Computed properties of CaZn3O4 (P-43m)

CaZn3O4 was modelled from MgZn3O4 (P-43m; itself made from ZnO by substitution) by replacing Mg by Ca.

We optimised the atoms and lattice with plane-wave PBEsol in Quantum ESPRESSO, keeping the symmetry. We then ran the hybrid HSE06@PBE (GPAW) on the result. For comparison we relaxed it with the machine-learned potential SevenNet-l3i5.

Computing times, on virtual CPUs of a shared server
Method | k-points | One run
PBEsol (Quantum ESPRESSO) | 6×6×6 | not given
MS2 (GPAW) | 6×6×6 | 4.5 min on 2 CPUs
HSE06@PBE (GPAW) | 4×4×4 | 2.7 min on 4 CPUs
SevenNet-l3i5 | n/a | under 1 s on 1 CPU
One run is the wall time to compute the 8-atom cell from scratch, at fixed geometry with those k-points, plus any analysis of its bands, orbitals and charges, which differs between methods.

A mobility here is the drift mobility that phonons alone allow, with no impurities, defects or alloy disorder; a Hall mobility can be 0.6 to 2 times that. It is from the Boltzmann equation at the PBEsol geometry, with bands fitted to a separate HSE06 run and spin–orbit coupling added. The phonons and couplings are PBE's, but their electric fields are screened by a lower permittivity, from a rule tuned to measured ones. In tests it was 0.7 to 1.1 times the highest measured mobility for the purest crystals (Si, Ge, GaAs and InP), and 0.5 to 3 times it for most others. A change of under about 10% can be numerical.

The crystal is cubic (P-43m). Its primitive cell in fractional coordinates:
a, b, c = 4.692, 4.692, 4.692 Å; α, β, γ = 90°, 90°, 90°
O 0.2321 0.2321 0.7679
O 0.7679 0.2321 0.2321
O 0.2321 0.7679 0.2321
O 0.7679 0.7679 0.7679
Ca 0.5 0.5 0.5
Zn 0 0 0.5
Zn 0.5 0 0
Zn 0 0.5 0

At 0 K, PBEsol finds no imaginary vibration at the zone centre.

Property | PBEsol | HSE06@PBE | SevenNet-l3i5
Band gap (eV) | 1.47 | 3.18 | n/a
Formation energy (eV/atom) | −1.788 | n/a | −1.743
Volume per atom (Å³) | 12.91 | n/a | 13.60
Electron mobility at 300 K (mean over directions), in cm²/(V s) | 182 | n/a | n/a

In PBEsol the gap is direct; the valence edge is mainly O p and Zn d; the conduction edge is mainly Zn s, Ca s and O s.